Relaxed structures: Zn2VAsO7

In Zn2VAsO7, every V atom was replaced by Nb or Sb. Each began in the structure of Zn2VAsO7, and the atoms and the lattice relaxed within its symmetry.

Zn2VAsO7 (C2/m), relaxed in PBEsol (VASP):
{"group": "C2/m", "cell": {"a": 10.677, "b": 8.712, "c": 6.217, "beta": 114.44}, "sites": [["As", "4i", 0.1932, 0.5, 0.4216], ["O", "4i", 0.1386, 0, 0.5569], ["O", "4i", 0.1425, 0.5, 0.0717], ["O", "4i", 0.2406, 0.5, 0.7357], ["O", "8j", 0.1024, 0.3303, 0.3649], ["O", "8j", 0.1025, 0.1633, 0.876], ["V", "4i", 0.1975, 0, 0.9626], ["Zn", "4g", 0, 0.3071, 0], ["Zn", "4h", 0, 0.1924, 0.5]]}

Zn2SbAsO7 (C2/m), held on the lattice of Zn2VAsO7, relaxed in PBEsol (VASP):
{"group": "C2/m", "cell": {"a": 10.676, "b": 8.712, "c": 6.218, "beta": 114.45}, "sites": [["As", "4i", 0.2141, 0.5, 0.4876], ["O", "4i", 0.1198, 0.5, 0.9914], ["O", "4i", 0.141, 0, 0.5739], ["O", "4i", 0.1755, 0, 0.2216], ["O", "8j", 0.0958, 0.1926, 0.8478], ["O", "8j", 0.1238, 0.3369, 0.3937], ["Sb", "4i", 0.1886, 0, 0.9227], ["Zn", "4g", 0, 0.3173, 0], ["Zn", "4h", 0, 0.2195, 0.5]]}
